Computed properties of K2NaSb (F-43m)

The starting structure is a calculated one from the Alexandria database (agm005631475).

How was it computed?
Structure relaxed by r2SCAN in the program VASP. Relaxed separately: PBEsol (Quantum ESPRESSO).

Computing times, on virtual CPUs of a shared Intel Xeon server
Method | k-points | One run
r2SCAN (VASP) | 6×6×6 | not given
PBEsol (Quantum ESPRESSO) | 6×6×6 | 2.7 min on 1 CPU
r2SCAN+D3(BJ) (GPAW) | 6×6×6 | not given
mBEEF (VASP) | 6×6×6 | not given
HSE06 (VASP) | 3×3×3 | not given
PBE0-1/3 (VASP) | 3×3×3 | not given
RPA@r2SCAN (VASP) | n/a | not given
One run is the wall time to compute the 4-atom cell from scratch, at fixed geometry with those k-points, plus any analysis of its bands, orbitals and charges, which differs between methods. The RPA's time for a cell covers about twenty starts of its program, on the primitive cell and several k-meshes, which count as one run.

Spin-orbit coupling is left out of the gap, though the crystal holds Sb. A mobility here is the drift mobility that phonons alone allow, with no impurities, defects or alloy disorder; a Hall mobility can be 0.6 to 2 times that. It is from the Boltzmann equation at the r2SCAN geometry, with bands fitted to a separate HSE06 run and spin–orbit coupling added. The phonons and couplings are PBEsol's, as the program for them takes no meta-GGA. The phonons are adjusted to match the speeds of sound and zone-centre vibrations of r2SCAN (VASP), and PBEsol's permittivity is lowered by a rule tuned to measured ones. In tests with r2SCAN the mobility was 0.7 to 1.2 times the highest measured one for the purest crystals (Si, Ge, GaAs and InP). Across 33 crystals this ratio was typically 1.3, as it was with PBEsol, and between 0.8 and 5 in four cases out of five. A change of under about 10% can be numerical.

What does the calculation predict?
Property | Method and value
Band gap (eV) | r2SCAN gives 1.34, PBEsol gives 0.78
Formation energy (eV/atom) | r2SCAN gives −0.548, PBEsol gives −0.407
Volume per atom (Å³) | r2SCAN gives 33.12, PBEsol gives 32.45
Electron mobility at 300 K (mean over directions), in cm²/(V s) | r2SCAN gives 313

In r2SCAN the gap is direct; the valence edge is mainly Sb p; the conduction edge is mainly Sb s, Na s and K s. PBE0-1/3 typically makes a semiconductor's gap 1.1 eV too wide. The hybrid PBE0-1/3 in the program VASP disagrees on the band gap, giving 2.41 eV.

What has been measured?
A sample of this composition has been made, with a cell that fits P63/mmc (quoted by Santana-Andreo et al., 2024).

What is known of its stability?
At 0 K, r2SCAN finds no imaginary vibration at the zone centre. The RPA's numerical error is about 5 meV per atom in a crystal with a clear gap and 15 in one without, or at times three times that, so it doesn't resolve smaller differences. In RPA@r2SCAN (VASP), at the r2SCAN geometry, this crystal's formation energy from the elements is −0.526 eV/atom.

Where are the atoms?
{"space_group": "F-43m (No. 216)", "abc_angstrom": [8.092, 8.092, 8.092], "angles": [90, 90, 90], "sites": [["Na", "4b", 0, 0, 0.5], ["K", "4a", 0, 0, 0], ["K", "4c", 0.25, 0.25, 0.25], ["Sb", "4d", 0.25, 0.25, 0.75]]}